Crystal record: PdCoIn2 (Fm-3m)

This crystal was derived from PdNiIn2 (Fm-3m) by replacing Ni by Co.

r2SCAN: meta-GGA DFT, gave the structure
HSE06: hybrid DFT, relaxed for itself
PBEsol: plane-wave DFT, relaxed for itself

Computing times, on virtual CPUs of a shared Intel Xeon server
Method | k-points | One run
r2SCAN | 10×10×10 | 2.1 min on 1 CPU
PBEsol | 10×10×10 | 73 s on 1 CPU
r2SCAN (second run) | 10×10×10 | 68 s on 1 CPU
HSE06 | 8×8×8 | 1.8 min on 6 CPUs
HSE12s | 8×8×8 | 1.8 min on 6 CPUs
PBEsol+DMFT (w2dynamics) | 16×16×16 | not given
One run is the wall time to compute the 4-atom cell from scratch, at fixed geometry with those k-points, plus any analysis of its bands, orbitals and charges, which differs between methods. DMFT's k-points and times are for primitive cells, which can have fewer atoms, and one run covers its bands and all the iterations of its loop.

r2SCAN tends to overstate a metal's moments. HSE06 tends to make a metal's bands too wide and its moments too large, so a GGA is often nearer to measurement. The density of states is a broadened average over interpolated bands, and can be 20% or more from the value at the Fermi level itself. Bulk PdCoIn2 was computed with parallel spins. At its relaxed geometry under PBEsol, the lower of two antiparallel starts ends within 15 meV per magnetic atom, so the true order is left open. That test may not hold for r2SCAN, which finds much larger moments.

data_PdCoIn2
_symmetry_space_group_name_H-M 'Fm-3m'
_symmetry_Int_Tables_number 225
_cell_length_a 6.437
_cell_length_b 6.437
_cell_length_c 6.437
_cell_angle_alpha 90
_cell_angle_beta 90
_cell_angle_gamma 90
loop_
_atom_site_label
_atom_site_fract_x
_atom_site_fract_y
_atom_site_fract_z
Co1 0 0 0
Pd1 0 0 0.5
In1 0.25 0.25 0.25

Formation energy (eV/atom): r2SCAN gives −0.199, HSE06 gives −0.421, PBEsol gives −0.160
Spin moment per atom (μB): r2SCAN gives 0.40, HSE06 gives 0.44, PBEsol gives 0.21
Volume per atom (Å³): r2SCAN gives 16.67, HSE06 gives 17.12, PBEsol gives 16.00
Bulk modulus (GPa): HSE06 gives 109, PBEsol gives 137
Density of states at E_F (states/eV per atom): r2SCAN gives 0.26, HSE06 gives 0.21, PBEsol gives 0.67
Shear modulus (GPa): PBEsol gives 32

It has no band gap in r2SCAN, and the states at the Fermi level are mainly Co d and In p. It has none in HSE06 or HSE12s either. Dynamical mean-field theory (PBEsol+DMFT in w2dynamics; U = 7.3 eV and J = 0.88 eV on Co d) describes the paramagnet at 600 K. Such results depend on U and J. The paramagnet is a metal whose quasiparticles are damped, so its mass enhancement is rough. It has a mass enhancement of 2.2 and unscreened d moments of up to 0.8 μB.

At 0 K, r2SCAN finds no imaginary vibration at the zone centre.